Relaxed structures: W2SSe2Te

In W2SSe2Te, every W atom was replaced by Nb or Mo. Each began in the structure of W2SSe2Te, and the atoms and the lattice relaxed within its symmetry.

W2SSe2Te (P3m1), relaxed in LDA (GPAW):
{"group": "P3m1", "cell": {"a": 3.266, "c": 12.842}, "sites": [["S", "1a", 0, 0, 0.3694], ["Se", "1a", 0, 0, 0.1227], ["Se", "1c", "2/3", "1/3", 0.8863], ["Te", "1c", "2/3", "1/3", 0.6104], ["W", "1a", 0, 0, 0.7582], ["W", "1c", "2/3", "1/3", 0.253]]}

W2SSe2Te (P3m1), relaxed in vdW-DF-C09 (SIESTA):
{"group": "P3m1", "cell": {"a": 3.32, "c": 13.045}, "sites": [["S", "1a", 0, 0, 0.3705], ["Se", "1a", 0, 0, 0.1234], ["Se", "1c", "2/3", "1/3", 0.8862], ["Te", "1c", "2/3", "1/3", 0.6083], ["W", "1a", 0, 0, 0.7571], ["W", "1c", "2/3", "1/3", 0.2545]]}

Nb2SSe2Te (P3m1), relaxed in r2SCAN+D3(BJ) (VASP):
{"group": "P3m1", "cell": {"a": 3.474, "c": 12.98}, "sites": [["Nb", "1a", 0, 0, 0.7616], ["Nb", "1c", "2/3", "1/3", 0.2524], ["S", "1a", 0, 0, 0.3657], ["Se", "1a", 0, 0, 0.1227], ["Se", "1c", "2/3", "1/3", 0.8856], ["Te", "1c", "2/3", "1/3", 0.612]]}

Nb2SSe2Te (P3m1), relaxed in rev-vdW-DF2 (VASP):
{"group": "P3m1", "cell": {"a": 3.464, "c": 12.969}, "sites": [["Nb", "1a", 0, 0, 0.7614], ["Nb", "1c", "2/3", "1/3", 0.2528], ["S", "1a", 0, 0, 0.3673], ["Se", "1a", 0, 0, 0.1214], ["Se", "1c", "2/3", "1/3", 0.8874], ["Te", "1c", "2/3", "1/3", 0.6096]]}

Nb2SSe2Te (P3m1), relaxed in LDA (GPAW):
{"group": "P3m1", "cell": {"a": 3.397, "c": 12.657}, "sites": [["Nb", "1a", 0, 0, 0.7615], ["Nb", "1c", "2/3", "1/3", 0.253], ["S", "1a", 0, 0, 0.3691], ["Se", "1a", 0, 0, 0.1198], ["Se", "1c", "2/3", "1/3", 0.8894], ["Te", "1c", "2/3", "1/3", 0.6071]]}

Nb2SSe2Te (P3m1), relaxed in vdW-DF-C09 (SIESTA):
{"group": "P3m1", "cell": {"a": 3.461, "c": 12.936}, "sites": [["Nb", "1a", 0, 0, 0.7603], ["Nb", "1c", "2/3", "1/3", 0.2543], ["S", "1a", 0, 0, 0.369], ["Se", "1a", 0, 0, 0.1216], ["Se", "1c", "2/3", "1/3", 0.8876], ["Te", "1c", "2/3", "1/3", 0.6072]]}

Mo2SSe2Te (P3m1), relaxed in r2SCAN+D3(BJ) (VASP):
{"group": "P3m1", "cell": {"a": 3.322, "c": 13.078}, "sites": [["Mo", "1a", 0, 0, 0.7588], ["Mo", "1c", "2/3", "1/3", 0.2523], ["S", "1a", 0, 0, 0.3663], ["Se", "1a", 0, 0, 0.1249], ["Se", "1c", "2/3", "1/3", 0.8838], ["Te", "1c", "2/3", "1/3", 0.6139]]}

Mo2SSe2Te (P3m1), relaxed in LDA (GPAW):
{"group": "P3m1", "cell": {"a": 3.265, "c": 12.748}, "sites": [["Mo", "1a", 0, 0, 0.7585], ["Mo", "1c", "2/3", "1/3", 0.2529], ["S", "1a", 0, 0, 0.3696], ["Se", "1a", 0, 0, 0.1223], ["Se", "1c", "2/3", "1/3", 0.8864], ["Te", "1c", "2/3", "1/3", 0.6102]]}

Mo2SSe2Te (P3m1), relaxed in vdW-DF-C09 (SIESTA):
{"group": "P3m1", "cell": {"a": 3.32, "c": 13.045}, "sites": [["Mo", "1a", 0, 0, 0.757], ["Mo", "1c", "2/3", "1/3", 0.2547], ["S", "1a", 0, 0, 0.3702], ["Se", "1a", 0, 0, 0.1243], ["Se", "1c", "2/3", "1/3", 0.8849], ["Te", "1c", "2/3", "1/3", 0.6089]]}
